Relaxed structures: Ti3Hf2C2N3

In Ti3Hf2C2N3, one C atom in 10 (next to 2 Hf and 4 Ti) was replaced by O or Ge. All runs used one cell of 50 atoms, in which the atoms and the lattice relaxed.

Ti3Hf2C2N3 (C2), relaxed in r2SCAN:
{"group": "C2", "cell": {"a": 5.383, "b": 15.638, "c": 3.134, "beta": 125.58}, "sites": [["C", "2b", 0, 0.4985, 0.5], ["C", "2b", 0, 0.7057, 0.5], ["Hf", "2a", 0, 0.3984, 0], ["Hf", "2a", 0, 0.6019, 0], ["N", "2b", 0, 0.1002, 0.5], ["N", "2b", 0, 0.2963, 0.5], ["N", "2b", 0, 0.9001, 0.5], ["Ti", "2a", 0, 0.0017, 0], ["Ti", "2a", 0, 0.2004, 0], ["Ti", "2a", 0, 0.7967, 0]]}

Ti3Hf2C2N3 (C2), relaxed in PBEsol:
{"group": "C2", "cell": {"a": 5.35, "b": 15.52, "c": 3.111, "beta": 125.53}, "sites": [["C", "2b", 0, 0.4987, 0.5], ["C", "2b", 0, 0.706, 0.5], ["Hf", "2a", 0, 0.3979, 0], ["Hf", "2a", 0, 0.602, 0], ["N", "2b", 0, 0.1002, 0.5], ["N", "2b", 0, 0.2956, 0.5], ["N", "2b", 0, 0.9001, 0.5], ["Ti", "2a", 0, 0.0015, 0], ["Ti", "2a", 0, 0.2003, 0], ["Ti", "2a", 0, 0.7977, 0]]}

O substituting for C (next to 2 Hf and 4 Ti) in Ti3Hf2C2N3 (C2), 1 in 10, relaxed in r2SCAN:
50
Lattice="6.2611 -4.3875 0 3.1282 8.7716 0 4.6947 2.1921 7.8048" pbc="T T T"
C 3.144 -2.195 0.01
C 6.261 -2.194 0.003
Ti 6.286 0.001 0.011
C 3.117 2.194 0.01
C 6.259 2.201 0.024
Ti 9.363 4.381 0.011
C 3.13 6.57 0.024
Hf 7.822 -2.212 1.593
N 1.57 -0.002 1.559
N 4.69 0.001 1.559
N 7.832 -0.007 1.576
Hf 4.686 2.194 1.584
Hf 7.825 2.191 1.597
N 4.694 4.385 1.59
N 7.818 4.39 1.576
Hf 4.703 6.576 1.584
Hf 7.828 6.595 1.593
Ti 9.281 0.007 3.097
Ti 6.368 4.376 3.097
Ti 6.27 0.014 3.163
N 3.143 2.216 3.195
N 6.242 2.21 3.191
N 9.407 2.173 3.191
Ti 9.379 4.369 3.163
N 6.246 6.554 3.195
N 9.389 6.577 3.178
Ti 6.258 8.771 3.158
C 4.693 -0.007 4.606
C 7.837 -0.004 4.598
O 4.694 4.385 4.609
C 7.812 4.386 4.598
C 10.957 4.389 4.606
Ti 4.708 2.061 4.668
Ti 7.825 2.191 4.663
Ti 10.942 2.321 4.668
Ti 7.825 6.604 4.664
Ti 10.953 6.55 4.664
N 9.414 -2.184 6.223
Hf 6.265 -0.004 6.214
Hf 9.371 -0.001 6.234
N 6.236 2.2 6.227
N 9.414 2.183 6.227
Hf 6.279 4.384 6.234
Hf 9.384 4.387 6.214
N 6.236 6.567 6.223
N 9.389 6.577 6.247
Hf 6.258 8.771 6.23
Ti 7.825 2.191 7.776
Ti 7.84 6.583 7.792
Ti 10.938 6.572 7.792

O substituting for C (next to 2 Hf and 4 Ti) in Ti3Hf2C2N3 (C2), 1 in 10, relaxed in PBEsol:
50
Lattice="6.2165 -4.3619 0 3.1065 8.7214 0 4.6615 2.1797 7.7476" pbc="T T T"
C 3.121 -2.182 0.009
C 6.216 -2.181 0.003
Ti 6.239 0.002 0.01
C 3.095 2.181 0.009
C 6.214 2.188 0.021
Ti 9.3 4.357 0.01
C 3.108 6.532 0.021
N 1.558 -0.001 1.546
N 4.658 0 1.546
Hf 7.767 -2.196 1.588
N 7.775 -0.006 1.561
Hf 4.653 2.182 1.58
Hf 7.769 2.179 1.591
N 4.661 4.36 1.575
N 7.764 4.364 1.561
Hf 4.669 6.539 1.58
Hf 7.772 6.554 1.588
Ti 6.223 0.014 3.126
Ti 9.226 0.008 3.068
Ti 9.316 4.345 3.126
Ti 6.313 4.351 3.068
Ti 6.214 8.721 3.123
N 3.12 2.202 3.181
N 6.199 2.197 3.177
N 9.34 2.162 3.177
N 6.202 6.518 3.181
N 9.323 6.54 3.166
C 4.66 -0.007 4.567
C 7.78 -0.004 4.559
Ti 4.672 2.058 4.639
Ti 7.769 2.179 4.63
Ti 10.867 2.301 4.639
O 4.661 4.36 4.559
C 7.759 4.362 4.559
C 10.879 4.365 4.567
Ti 10.876 6.52 4.634
Ti 7.77 6.56 4.634
N 9.343 -2.173 6.18
Hf 6.22 -0.004 6.169
Hf 9.307 0 6.185
N 6.194 2.186 6.185
N 9.345 2.173 6.185
Hf 6.232 4.359 6.185
Hf 9.319 4.363 6.169
N 6.195 6.531 6.18
N 9.323 6.54 6.201
Hf 6.214 8.721 6.181
Ti 7.769 2.179 7.723
Ti 7.78 6.544 7.735
Ti 10.865 6.536 7.735

Ge substituting for C (next to 2 Hf and 4 Ti) in Ti3Hf2C2N3 (C2), 1 in 10, relaxed in r2SCAN:
50
Lattice="6.3354 -4.4101 0 3.1667 8.8189 0 4.7511 2.2044 7.8717" pbc="T T T"
C 6.335 -2.205 0.021
Ti 6.36 0.004 0.001
C 6.328 2.212 0.033
Ti 9.477 4.404 0.001
C 3.174 6.606 0.033
C 3.181 2.202 0.053
C 6.32 6.617 0.053
N 7.867 -0.007 1.541
N 4.751 4.409 1.497
N 7.971 4.415 1.541
Hf 4.769 -2.167 1.601
Hf 7.902 -2.244 1.601
N 4.745 0.012 1.585
Hf 4.751 2.23 1.624
Hf 7.919 2.204 1.576
Hf 4.751 6.588 1.624
N 4.757 8.806 1.585
Ti 9.237 -0.012 3.067
Ti 6.6 4.421 3.067
Ti 6.308 0.01 3.204
N 3.126 2.183 3.194
N 6.368 2.183 3.192
N 9.469 2.225 3.192
Ti 9.529 4.398 3.204
N 6.375 6.635 3.194
N 9.502 6.614 3.205
Ti 6.334 8.819 3.21
Ge 4.751 4.409 4.51
C 7.888 0.001 4.641
C 7.949 4.408 4.641
Ti 7.915 -2.216 4.705
C 4.745 -0.036 4.653
Ti 7.919 2.204 4.692
C 11.092 4.444 4.653
Ti 7.922 6.624 4.705
Ti 4.741 2.037 4.766
Ti 11.096 2.371 4.766
Hf 6.331 -0.007 6.281
N 6.348 2.193 6.309
N 9.49 2.216 6.309
Hf 9.506 4.415 6.281
N 6.343 6.62 6.301
N 9.502 6.614 6.312
N 12.661 6.607 6.301
Hf 6.334 8.819 6.293
Hf 9.424 0.007 6.355
Hf 6.413 4.402 6.355
Ti 7.928 6.622 7.834
Ti 11.076 6.605 7.834
Ti 7.919 2.204 7.852

Ge substituting for C (next to 2 Hf and 4 Ti) in Ti3Hf2C2N3 (C2), 1 in 10, relaxed in PBEsol:
50
Lattice="6.2886 -4.3848 0 3.1429 8.7676 0 4.7157 2.1914 7.8099" pbc="T T T"
C 6.288 -2.193 0.016
C 6.28 2.199 0.031
C 3.151 6.568 0.031
C 3.159 2.189 0.053
C 6.272 6.578 0.053
N 7.8 -0.008 1.523
N 4.715 4.383 1.503
N 7.919 4.39 1.523
Hf 4.733 -2.158 1.596
Hf 7.844 -2.227 1.596
N 4.708 0.012 1.572
Hf 4.715 2.214 1.621
Hf 7.86 2.191 1.573
Hf 4.715 6.553 1.621
N 4.723 8.755 1.572
Ti 9.176 -0.009 3.018
Ti 6.544 4.391 3.018
Ti 6.262 0.008 3.166
N 3.108 2.172 3.181
N 6.316 2.173 3.18
N 9.403 2.209 3.18
Ti 9.458 4.374 3.166
N 6.323 6.595 3.181
N 9.431 6.575 3.191
Ti 6.287 8.767 3.172
Ge 4.715 4.383 4.469
C 4.711 -0.04 4.612
C 7.833 0 4.599
C 7.886 4.382 4.599
C 11.009 4.422 4.612
Ti 7.858 -2.198 4.672
Ti 4.708 2.021 4.724
Ti 7.86 2.191 4.66
Ti 11.012 2.361 4.724
Ti 7.862 6.58 4.672
Hf 6.284 -0.009 6.232
Hf 9.435 4.391 6.232
Hf 6.287 8.767 6.243
Hf 9.352 0.006 6.306
N 6.299 2.18 6.258
N 9.42 2.201 6.258
Hf 6.368 4.376 6.306
N 6.294 6.58 6.25
N 9.431 6.575 6.263
N 12.568 6.57 6.25
Ti 7.86 2.191 7.797
Ti 11.025 2.194 7.808
Ti 7.865 6.583 7.778
Ti 10.998 6.567 7.778
Ti 14.126 6.57 7.808
